Relaxed structures: La3Si2

In La3Si2, one La atom in 18 (4-fold site) was replaced by Sr or Lu. All runs used one cell of 30 atoms, in which the atoms and the lattice relaxed.

Sr substituting for La (4-fold site) in La3Si2 (P4/mbm), 1 in 18, relaxed in PBE (GPAW):
{"group": "P4/m", "cell": {"a": 7.948, "c": 13.37}, "sites": [["La", "1c", 0.5, 0.5, 0], ["La", "2g", 0, 0, 0.3446], ["La", "2h", 0.5, 0.5, 0.3393], ["La", "4k", 0.1746, 0.3273, 0.5], ["La", "8l", 0.1766, 0.3225, 0.1688], ["Si", "4j", 0.1129, 0.6032, 0], ["Si", "8l", 0.1098, 0.6089, 0.3325], ["Sr", "1a", 0, 0, 0]]}

Lu substituting for La (4-fold site) in La3Si2 (P4/mbm), 1 in 18, relaxed in PBE (GPAW):
{"group": "P4/m", "cell": {"a": 7.874, "c": 13.415}, "sites": [["La", "1c", 0.5, 0.5, 0], ["La", "2g", 0, 0, 0.343], ["La", "2h", 0.5, 0.5, 0.3289], ["La", "4k", 0.1787, 0.3278, 0.5], ["La", "8l", 0.1746, 0.3201, 0.1665], ["Lu", "1a", 0, 0, 0], ["Si", "4j", 0.1064, 0.6164, 0], ["Si", "8l", 0.1093, 0.6098, 0.3326]]}
